Relaxed structures: LaCr4Al8

In LaCr4Al8, one Al atom in 16 (14-fold site) was replaced by Si, Cd or Pb. All runs used one cell of 26 atoms, in which the atoms and the lattice relaxed.

LaCr4Al8 (C2/m), spin-polarized, relaxed in PBEsol (VASP):
{"group": "C2/m", "cell": {"a": 10.274, "b": 8.986, "c": 4.984, "beta": 119.0}, "sites": [["Al", "4g", 0, 0.3424, 0], ["Al", "4h", 0, 0.2278, 0.5], ["Al", "4i", 0.1576, 0.5, 0.6577], ["Al", "4i", 0.2278, 0, 0.7277], ["Cr", "4e", 0.25, 0.25, 0], ["Cr", "4f", 0.25, 0.25, 0.5], ["La", "2a", 0, 0, 0]]}

Si substituting for Al (14-fold site) in LaCr4Al8 (C2/m), 1 in 16, spin-polarized, relaxed in PBEsol (VASP):
26
Lattice="-4.4763 4.4726 2.4847 4.4763 4.4726 2.4847 -4.4763 4.4776 -7.4629" pbc="T T T"
Cr -6.72 6.744 -6.195
Al -2.427 4.482 -4.981
Al -4.468 6.512 -4.98
Cr -6.706 6.754 -3.763
Cr -2.242 6.716 -3.73
La -4.47 4.475 -2.489
Al -1.394 4.475 -2.489
Al 0.009 6.924 -2.499
Al -4.465 7.539 -2.482
Al -2.042 8.96 -2.499
Al -4.477 10.364 -2.482
Cr -2.228 6.705 -1.253
Cr -6.704 6.717 -1.241
Al -0.001 3.059 -0.012
Al -2.427 4.468 0.003
Al 0.011 5.884 -0.012
Al -4.468 6.499 0.006
Al -3.059 8.948 -0.004
Cr 2.234 6.707 1.237
Cr -2.23 6.669 1.27
Si -1.447 4.473 2.485
Al 1.339 4.473 2.485
La 4.467 4.473 2.485
Al 0.008 6.911 2.486
Al -2.042 8.936 2.49
Cr -2.243 6.679 3.701

Cd substituting for Al (14-fold site) in LaCr4Al8 (C2/m), 1 in 16, spin-polarized, relaxed in PBEsol (VASP):
26
Lattice="-4.4975 4.5245 2.5098 4.4975 4.5245 2.5098 -4.4975 4.5232 -7.5272" pbc="T T T"
Cr -2.25 6.842 -6.18
Al -2.448 4.525 -5.001
Al -4.52 6.559 -5.018
Cr -2.245 6.797 -3.808
Al -1.431 4.524 -2.509
Al -0.015 6.993 -2.505
Al -4.479 7.606 -2.492
Al -2.062 9.046 -2.504
Al -4.472 10.49 -2.495
Cr -6.738 6.778 -1.302
Cr -2.24 6.795 -1.206
Cr -2.246 11.256 -1.159
Al 0.025 3.082 -0.013
Al -2.448 4.523 -0.016
Al 0.019 5.967 -0.015
Al -4.513 6.579 -0.002
Al -3.104 9.048 0.001
La -0.017 9.048 0.001
Cr -2.246 6.841 1.162
Cr 2.253 6.775 1.301
Cd -1.388 4.525 2.51
Al 1.445 4.525 2.51
La 4.481 4.525 2.51
Al -0.022 7.013 2.511
Al -2.062 9.051 2.507
Cr 2.247 6.73 3.672

Pb substituting for Al (14-fold site) in LaCr4Al8 (C2/m), 1 in 16, spin-polarized, relaxed in PBEsol (VASP):
26
Lattice="-4.5085 4.5393 2.5204 4.5085 4.5393 2.5204 -4.5085 4.53 -7.5445" pbc="T T T"
Cr -2.244 6.852 -6.173
Al -4.504 6.487 -5.034
Al -2.51 4.528 -4.944
Cr -2.243 6.816 -3.826
Al -1.423 4.535 -2.512
Al -0.015 7.038 -2.504
Al -4.47 7.61 -2.472
Al -2.067 9.073 -2.505
Al -4.466 10.537 -2.478
Cr -6.744 6.79 -1.313
Cr -2.236 6.819 -1.191
Cr -2.236 11.293 -1.133
Al -2.51 4.541 -0.081
Al 0.043 3.072 -0.026
Al 0.039 5.999 -0.032
Al -4.523 6.571 0
Al -3.123 9.074 0.008
La -0.041 9.074 0.008
Cr -2.236 6.855 1.15
Cr 2.265 6.793 1.322
Pb -1.415 4.539 2.52
Al 1.431 4.539 2.52
La 4.449 4.539 2.52
Al 0.004 7.122 2.53
Al -2.067 9.075 2.521
Cr 2.265 6.756 3.669
